Relaxed structures: TiReSi

One point defect at a time was put into TiReSi: Si vacancy (6-fold site); Re-on-Si antisite (6-fold site); Ti vacancy. The perfect cell has 27 atoms. Its lattice was held, and the atoms relaxed.

TiReSi (P-62m), relaxed in r2SCAN:
{"group": "P-62m", "cell": {"a": 6.776, "c": 3.229}, "sites": [["Re", "3f", 0, 0.7379, 0], ["Si", "1b", 0, 0, 0.5], ["Si", "2c", "1/3", "2/3", 0], ["Ti", "3g", 0, 0.4026, 0.5]]}

TiReSi (P-62m), relaxed in r2SCAN+D3(BJ)-ATM:
{"group": "P-62m", "cell": {"a": 6.76, "c": 3.218}, "sites": [["Re", "3g", 0, 0.7378, 0.5], ["Si", "1a", 0, 0, 0], ["Si", "2d", "1/3", "2/3", 0.5], ["Ti", "3f", 0, 0.4025, 0]]}

A neutral Si vacancy (6-fold site) in TiReSi (P-62m), 27-atom cell, relaxed in r2SCAN:
{"group": "R3m", "cell": {"a": 11.737, "c": 9.688}, "sites": [["Re", "9b", 0.0839, 0.1679, 0.674], ["Re", "9b", 0.0863, 0.1726, 0.9953], ["Re", "9b", 0.0874, 0.1748, 0.3314], ["Si", "3a", 0, 0, 0.1632], ["Si", "3a", 0, 0, 0.4993], ["Si", "18c", 0.0014, 0.3319, 0.6667], ["Ti", "9b", 0.1984, 0.3968, 0.835], ["Ti", "9b", 0.2006, 0.4012, 0.1659], ["Ti", "9b", 0.2073, 0.4145, 0.4996]]}

A neutral Si vacancy (6-fold site) in TiReSi (P-62m), 27-atom cell, relaxed in PBE:
{"group": "R3m", "cell": {"a": 11.797, "c": 9.729}, "sites": [["Re", "9b", 0.0838, 0.1676, 0.6751], ["Re", "9b", 0.0859, 0.1718, 0.9938], ["Re", "9b", 0.0873, 0.1746, 0.3315], ["Si", "3a", 0, 0, 0.1631], ["Si", "3a", 0, 0, 0.4997], ["Si", "18c", 0.0012, 0.3359, 0.3334], ["Ti", "9b", 0.1985, 0.397, 0.8348], ["Ti", "9b", 0.2005, 0.4011, 0.1662], ["Ti", "9b", 0.2066, 0.4133, 0.4998]]}

A neutral Si vacancy (6-fold site) in TiReSi (P-62m), 27-atom cell, relaxed in r2SCAN+D3(BJ)-ATM:
{"group": "R3m", "cell": {"a": 11.709, "c": 9.655}, "sites": [["Re", "9b", 0.084, 0.168, 0.6742], ["Re", "9b", 0.0862, 0.1725, 0.9949], ["Re", "9b", 0.0874, 0.1748, 0.3315], ["Si", "3a", 0, 0, 0.1632], ["Si", "3a", 0, 0, 0.4995], ["Si", "18c", 0.0013, 0.3361, 0.3334], ["Ti", "9b", 0.1985, 0.397, 0.8349], ["Ti", "9b", 0.2006, 0.4012, 0.166], ["Ti", "9b", 0.207, 0.4139, 0.4996]]}

A neutral Re-on-Si antisite (6-fold site) in TiReSi (P-62m), 27-atom cell, relaxed in r2SCAN:
{"group": "R3m", "cell": {"a": 11.737, "c": 9.688}, "sites": [["Re", "3a", 0, 0, 0.8329], ["Re", "9b", 0.0881, 0.1762, 0.3324], ["Re", "9b", 0.0883, 0.1766, 0.0101], ["Re", "9b", 0.0884, 0.1768, 0.6571], ["Si", "3a", 0, 0, 0.1711], ["Si", "3a", 0, 0, 0.4944], ["Si", "18c", 0.0011, 0.3338, 0.6669], ["Ti", "9b", 0.1976, 0.3952, 0.4984], ["Ti", "9b", 0.1987, 0.3973, 0.8359], ["Ti", "9b", 0.1997, 0.3994, 0.1662]]}

A neutral Re-on-Si antisite (6-fold site) in TiReSi (P-62m), 27-atom cell, relaxed in PBE:
{"group": "R3m", "cell": {"a": 11.797, "c": 9.729}, "sites": [["Re", "3a", 0, 0, 0.8328], ["Re", "9b", 0.0883, 0.1767, 0.3324], ["Re", "9b", 0.0885, 0.1769, 0.0104], ["Re", "9b", 0.0885, 0.177, 0.6567], ["Si", "3a", 0, 0, 0.1714], ["Si", "3a", 0, 0, 0.494], ["Si", "18c", 0.0011, 0.3337, 0.667], ["Ti", "9b", 0.198, 0.396, 0.4984], ["Ti", "9b", 0.1984, 0.3969, 0.8359], ["Ti", "9b", 0.1997, 0.3994, 0.1662]]}

A neutral Re-on-Si antisite (6-fold site) in TiReSi (P-62m), 27-atom cell, relaxed in r2SCAN+D3(BJ)-ATM:
{"group": "R3m", "cell": {"a": 11.709, "c": 9.655}, "sites": [["Re", "3a", 0, 0, 0.8329], ["Re", "9b", 0.0881, 0.1763, 0.3324], ["Re", "9b", 0.0884, 0.1769, 0.0101], ["Re", "9b", 0.0884, 0.1769, 0.6571], ["Si", "3a", 0, 0, 0.1711], ["Si", "3a", 0, 0, 0.4944], ["Si", "18c", 0.0011, 0.3337, 0.667], ["Ti", "9b", 0.1977, 0.3954, 0.4984], ["Ti", "9b", 0.1986, 0.3973, 0.8359], ["Ti", "9b", 0.1997, 0.3995, 0.1661]]}

A neutral Ti vacancy in TiReSi (P-62m), 27-atom cell, relaxed in r2SCAN:
26
Lattice="-3.2294 -3.3882 -5.8685 -3.2294 -3.3882 5.8685 -3.2294 6.7763 0" pbc="T T T"
Re -3.237 -2.514 -4.278
Ti -4.843 2.018 -3.515
Ti -4.826 -1.273 -2.375
Ti -1.636 -1.428 -2.311
Si -6.333 -3.398 -1.878
Si -3.358 -3.426 -1.891
Si -3.23 3.378 -1.935
Re -6.45 0.888 -1.57
Re -3.223 0.887 -1.557
Re -6.506 -1.755 0
Re -3.205 -1.771 0
Si -4.847 -0.003 0
Si -1.601 0.016 0
Si -8.079 0.086 0
Ti -4.886 2.696 0
Ti -1.577 2.732 0
Re -3.208 5.006 0
Re -6.45 0.888 1.57
Re -3.223 0.887 1.557
Si -6.333 -3.398 1.878
Si -3.358 -3.426 1.891
Si -3.23 3.378 1.935
Ti -1.636 -1.428 2.311
Ti -4.826 -1.273 2.375
Ti -4.843 2.018 3.515
Re -3.237 -2.514 4.278

A neutral Ti vacancy in TiReSi (P-62m), 27-atom cell, relaxed in PBE:
26
Lattice="-3.243 -3.4055 -5.8985 -3.243 -3.4055 5.8985 -3.243 6.8111 0" pbc="T T T"
Re -3.248 -2.528 -4.299
Ti -4.864 2.027 -3.529
Ti -4.848 -1.284 -2.388
Ti -1.642 -1.434 -2.329
Si -6.357 -3.415 -1.89
Si -3.377 -3.442 -1.899
Si -3.244 3.395 -1.945
Re -6.48 0.893 -1.58
Re -3.235 0.893 -1.565
Re -6.529 -1.765 0
Re -3.223 -1.78 0
Si -4.868 0.001 0
Si -1.606 0.014 0
Si -8.113 0.084 0
Ti -4.907 2.716 0
Ti -1.584 2.748 0
Re -3.218 5.028 0
Re -6.48 0.893 1.58
Re -3.235 0.893 1.565
Si -6.357 -3.415 1.89
Si -3.377 -3.442 1.899
Si -3.244 3.395 1.945
Ti -1.642 -1.434 2.329
Ti -4.848 -1.284 2.388
Ti -4.864 2.027 3.529
Re -3.248 -2.528 4.299

A neutral Ti vacancy in TiReSi (P-62m), 27-atom cell, relaxed in r2SCAN+D3(BJ)-ATM:
26
Lattice="-3.2185 -3.3802 -5.8547 -3.2185 -3.3802 5.8547 -3.2185 6.7604 0" pbc="T T T"
Re -3.225 -2.508 -4.268
Ti -4.826 2.013 -3.506
Ti -4.809 -1.269 -2.371
Ti -1.631 -1.424 -2.305
Si -6.306 -3.39 -1.872
Si -3.354 -3.418 -1.885
Si -3.219 3.37 -1.93
Re -6.43 0.887 -1.567
Re -3.212 0.886 -1.554
Re -6.482 -1.752 0
Re -3.196 -1.768 0
Si -4.831 -0.001 0
Si -1.595 0.016 0
Si -8.052 0.084 0
Ti -4.872 2.691 0
Ti -1.57 2.725 0
Re -3.197 4.992 0
Re -6.43 0.887 1.567
Re -3.212 0.886 1.554
Si -6.306 -3.39 1.872
Si -3.354 -3.418 1.885
Si -3.219 3.37 1.93
Ti -1.631 -1.424 2.305
Ti -4.809 -1.269 2.371
Ti -4.826 2.013 3.506
Re -3.225 -2.508 4.268
